Crystal record: SrAg3Al2 (P6/mmm)

The starting structure is a calculated one from the Open Quantum Materials Database.

How was it computed?
Our DFT code relaxed the cell in r2SCAN, with our DFT code's soft PAW datasets, plane waves to 500 eV, Gaussian smearing of 0.1 eV. A copy was also relaxed with the hybrid HSE06 (our DFT code), PBEsol (our DFT code) and the machine-learned potential MACE-MPA-0.

Computing times, on virtual CPUs of a shared AMD EPYC server
Method | k-points | One run
r2SCAN (our DFT code) | 8×8×10 | 51 s on 1 CPU
r2SCAN (VASP) | 8×8×10 | not given
PBEsol (our DFT code) | 8×8×10 | 32 s on 1 CPU
HLE17 (VASP) | 8×8×10 | not given
r2SCAN+rVV10 (our DFT code) | 8×8×10 | 47 s on 1 CPU
HSE06 (our DFT code) | 7×7×8 | 30 s on 6 CPUs
MACE-MPA-0 | n/a | under 1 s on 1 CPU
One run is the wall time to compute the 6-atom cell from scratch, at fixed geometry with those k-points, plus any analysis of its bands, orbitals and charges, which differs between methods.

HSE06 tends to make a metal's bands too wide and its moments too large, so a GGA is often nearer to measurement. The density of states is a broadened average over interpolated bands, and can be 20% or more from the value at the Fermi level itself.

Where are the atoms?
data_SrAg3Al2
_symmetry_space_group_name_H-M 'P6/mmm'
_symmetry_Int_Tables_number 191
_cell_length_a 5.792
_cell_length_b 5.792
_cell_length_c 4.266
_cell_angle_alpha 90
_cell_angle_beta 90
_cell_angle_gamma 120
loop_
_atom_site_label
_atom_site_fract_x
_atom_site_fract_y
_atom_site_fract_z
Al1 0.3333 0.6667 0
Sr1 0 0 0
Ag1 0 0.5 0.5

What is known of its stability?
At 0 K, PBEsol finds no imaginary vibration at the zone centre, though MACE-MPA-0 finds it unstable, with imaginary vibration in a supercell of 48 atoms (down to 35i cm⁻¹).

What does the calculation predict?
Property | Method and value
Formation energy (eV/atom) | r2SCAN gives −0.229, HSE06 gives −0.228, PBEsol gives −0.261, MACE-MPA-0 gives −0.236
Volume per atom (Å³) | r2SCAN gives 20.66, HSE06 gives 21.02, PBEsol gives 20.11, MACE-MPA-0 gives 21.44
Bulk modulus (GPa) | HSE06 gives 66, PBEsol gives 77, MACE-MPA-0 gives 54
Density of states at E_F (states/eV per atom) | r2SCAN gives 0.45, HSE06 gives 0.36, PBEsol gives 0.48
Shear modulus (GPa) | PBEsol gives 31, MACE-MPA-0 gives 25
Debye temperature from elasticity (K) | PBEsol gives 269, MACE-MPA-0 gives 246

It has no band gap in r2SCAN. It has none in HSE06 either.